Computed properties of KYIn2I6 (R3)

This crystal was built from KYIn2Cl6 (R3) by replacing Cl by I.

How was it computed?
Our DFT code relaxed the cell in HSE06, with our DFT code's soft PAW datasets, plane waves to 420 eV, Gaussian smearing of 0.02 eV, and energies, forces and stresses corrected to twice the k-points along each axis by r2SCAN's change. A copy was also relaxed with r2SCAN (our DFT code) and the machine-learned potential PET-OMAD-S.

Computing times, on virtual CPUs of a shared AMD EPYC server
Method | k-points | One run
HSE06 (our DFT code) | 2×2×2 | 87 s on 1 CPU
r2SCAN (our DFT code) | 4×4×4 | 1.7 min on 1 CPU
r2SCANh (VASP) | 2×2×2 | not given
PET-OMAD-S | n/a | under 1 s on 1 CPU
One run is the wall time to compute the 10-atom cell from scratch, at fixed geometry with those k-points, plus any analysis of its bands, orbitals and charges, which differs between methods. Semilocal runs correct the energies, forces and stresses of HSE06 (our DFT code) and r2SCANh (VASP) for a coarse k-mesh, and a single run's time leaves them out.

Spin-orbit coupling is left out of the properties listed below, though the crystal holds I. The formation energy's elemental references include the I2 molecule. The HSE06 k-mesh is coarse, which can put its gap about 0.05 eV off.

Where are the atoms?
data_KYIn2I6
_symmetry_space_group_name_H-M 'R3'
_symmetry_Int_Tables_number 146
_cell_length_a 8.624
_cell_length_b 8.624
_cell_length_c 22.316
_cell_angle_alpha 90
_cell_angle_beta 90
_cell_angle_gamma 120
loop_
_atom_site_label
_atom_site_fract_x
_atom_site_fract_y
_atom_site_fract_z
I1 0.0196 0.3963 0.2289
I2 0.3228 0.3838 0.0705
K1 0 0 0.9972
Y1 0 0 0.4888
In1 0 0 0.2929
In2 0 0 0.8003

K has 6 I at 3.49 to 3.61 Å; Y has 6 I at 3.02 to 3.06 Å; In has 6 I at 3.45 to 3.63 Å.

What does the calculation predict?
Band gap (eV): HSE06 gives 3.35, r2SCAN gives 2.82
Formation energy (eV/atom): HSE06 gives −1.260, r2SCAN gives −1.336, PET-OMAD-S gives −1.151
Volume per atom (Å³): HSE06 gives 47.91, r2SCAN gives 46.74, PET-OMAD-S gives 44.18
Bulk modulus (GPa): PET-OMAD-S gives 12
Harmonic-mean hole mass (m_e): r2SCAN gives 0.99
Shear modulus (GPa): PET-OMAD-S gives 3

What is known of its stability?
At 0 K, HSE06 finds no imaginary vibration at the zone centre.